Relaxed structures: InGaPAs

In InGaPAs, one As atom in 6 (site 3 of 3) was replaced by Si, S or Te. All runs used one cell of 24 atoms, in which the atoms and the lattice relaxed.

InGaPAs (P1), relaxed in PBEsol (VASP):
24
Lattice="-0.0001 -4.0599 6.7246 -0.001 -4.06 -6.7247 10.5513 2.0314 0.0007" pbc="T T T"
As 2.356 -4.062 -5.769
Ga 5.925 -2.027 -3.395
Ga 2.279 -4.059 -3.326
Ga 9.368 -4.058 -3.312
P 1.136 -6.089 -2.617
As 4.699 -4.057 -2.602
P 1.136 -2.029 -2.617
P 8.215 -2.028 -2.612
In 1.164 -6.092 -0.073
In 8.158 -6.091 -0.06
In 1.164 -2.032 -0.073
In 8.159 -2.031 -0.06
In 4.754 -4.058 0.03
In 4.755 0.002 0.03
P 5.882 -6.089 0.966
As 2.356 -4.062 0.955
As 9.361 -4.061 0.96
P 5.883 -2.029 0.966
As 9.361 -0.001 0.96
Ga 5.925 -2.027 3.329
Ga 2.28 -4.059 3.399
Ga 9.369 -4.058 3.412
As 4.699 -4.057 4.122
P 8.216 -2.028 4.112

Si substituting for As (site 3 of 3) in InGaPAs (P1), 1 in 6, relaxed in PBEsol (VASP):
24
Lattice="0.003 -4.0076 6.7719 -0.0037 -4.0079 -6.7722 10.5445 2.0046 0.0054" pbc="T T T"
Si 2.394 -4.011 -5.748
Ga 2.274 -4.006 -3.376
Ga 5.907 -2.012 -3.421
Ga 9.363 -4.012 -3.333
P 1.122 -6.008 -2.63
As 4.681 -4.005 -2.581
P 1.121 -2.006 -2.63
P 8.198 -2.004 -2.637
In 1.183 -6.1 -0.101
In 8.159 -6.013 -0.063
In 8.154 -2.009 -0.089
In 1.176 -1.919 -0.1
In 4.703 0.001 0.017
In 4.759 -4.004 0.053
P 5.893 -6.026 0.984
As 2.332 -4.007 0.956
As 9.385 -4 0.98
P 5.898 -1.984 0.986
As 9.379 -0.013 0.98
Ga 2.273 -4.007 3.415
Ga 9.366 -4.003 3.439
Ga 5.913 -1.99 3.356
As 4.693 -4.005 4.149
P 8.199 -2.003 4.151

S substituting for As (site 3 of 3) in InGaPAs (P1), 1 in 6, relaxed in PBEsol (VASP):
24
Lattice="-0.0195 -4.1021 6.702 0.0137 -4.0951 -6.6978 10.4714 2.0568 -0.0271" pbc="T T T"
S 2.324 -4.093 -5.749
Ga 5.902 -2.031 -3.367
Ga 2.266 -4.101 -3.274
Ga 9.288 -4.094 -3.279
As 4.701 -4.093 -2.658
P 1.157 -6.168 -2.632
P 1.165 -2.026 -2.645
P 8.189 -2.036 -2.611
In 8.049 -6.158 -0.093
In 1.128 -6.131 -0.085
In 1.146 -2.062 -0.101
In 8.124 -2.022 -0.063
In 4.733 -4.089 -0.035
In 4.716 -0.001 0.019
As 2.348 -4.095 0.939
As 9.255 -4.124 0.946
P 5.816 -2.048 0.947
P 5.774 -6.14 0.965
As 9.294 0.045 0.959
Ga 5.877 -2.064 3.317
Ga 2.249 -4.1 3.388
Ga 9.277 -4.097 3.407
As 4.65 -4.097 4.099
P 8.16 -2.054 4.066

Te substituting for As (site 3 of 3) in InGaPAs (P1), 1 in 6, relaxed in PBEsol (VASP):
24
Lattice="-0.0181 -4.1465 6.7572 0.0184 -4.1491 -6.7588 10.5451 2.0737 -0.0283" pbc="T T T"
Te 2.362 -4.16 -5.826
Ga 5.949 -2.075 -3.429
Ga 9.352 -4.139 -3.331
Ga 2.274 -4.15 -3.137
P 1.144 -2.076 -2.655
P 1.152 -6.221 -2.638
As 4.746 -4.15 -2.648
P 8.238 -2.075 -2.644
In 8.173 -6.216 -0.117
In 1.065 -6.047 -0.114
In 1.047 -2.256 -0.132
In 8.143 -2.081 -0.082
In 4.964 0.008 -0.086
In 4.776 -4.154 -0.014
P 5.89 -6.201 0.947
P 5.855 -2.092 0.949
As 9.3 -4.153 0.956
As 2.391 -4.141 0.999
As 9.289 0.003 0.954
Ga 5.929 -2.071 3.328
Ga 9.322 -4.155 3.429
Ga 2.243 -4.143 3.479
As 4.721 -4.144 4.065
P 8.228 -2.071 4.089
